Relaxed structures: Ru4GeSi3

In Ru4GeSi3, every Si atom was replaced by C or Sn. Each began in the structure of Ru4GeSi3, and the atoms and the lattice relaxed within its symmetry.

Ru4GeC3 (R3m), relaxed in PBEsol (VASP):
{"group": "R3m", "cell": {"a": 6.03, "c": 9.418}, "sites": [["C", "9b", 0.1812, 0.3623, 0.5842], ["Ge", "3a", 0, 0, 0.3025], ["Ru", "3a", 0, 0, 0.5464], ["Ru", "9b", 0.0103, 0.5052, 0.4662]]}

Ru4GeSn3 (R3), relaxed in PBEsol (VASP):
{"group": "R3", "cell": {"a": 7.232, "c": 8.599}, "sites": [["Ge", "3a", 0, 0, 0.6638], ["Ru", "3a", 0, 0, 0.3698], ["Ru", "9b", 0.1009, 0.6866, 0.5395], ["Sn", "9b", 0.0492, 0.2735, 0.116]]}
